Relaxed structures: CoVTe4

In CoVTe4, one V atom in 4 was replaced by Mo or W. All runs used one cell of 24 atoms, in which the atoms and the lattice relaxed.

Mo substituting for V in CoVTe4 (P-6m2), 1 in 4, spin-polarized, relaxed in rev-vdW-DF2 (VASP):
{"group": "P-6m2", "cell": {"a": 7.199, "c": 12.871}, "sites": [["Co", "1f", "2/3", "1/3", 0.5], ["Co", "3k", 0.1666, 0.3332, 0.5], ["Mo", "1a", 0, 0, 0], ["Te", "2g", 0, 0, 0.3835], ["Te", "2i", "2/3", "1/3", 0.1334], ["Te", "6n", 0.1685, 0.3371, 0.1352], ["Te", "6n", 0.5002, 0.0003, 0.3837], ["V", "3j", 0.0019, 0.5009, 0]]}

W substituting for V in CoVTe4 (P-6m2), 1 in 4, spin-polarized, relaxed in rev-vdW-DF2 (VASP):
{"group": "P-6m2", "cell": {"a": 7.199, "c": 12.891}, "sites": [["Co", "1f", "2/3", "1/3", 0.5], ["Co", "3k", 0.1664, 0.3328, 0.5], ["Te", "2g", 0, 0, 0.3835], ["Te", "2i", "2/3", "1/3", 0.1338], ["Te", "6n", 0.1686, 0.3373, 0.1351], ["Te", "6n", 0.5001, 0.0002, 0.3839], ["V", "3j", 0.0004, 0.5002, 0], ["W", "1a", 0, 0, 0]]}
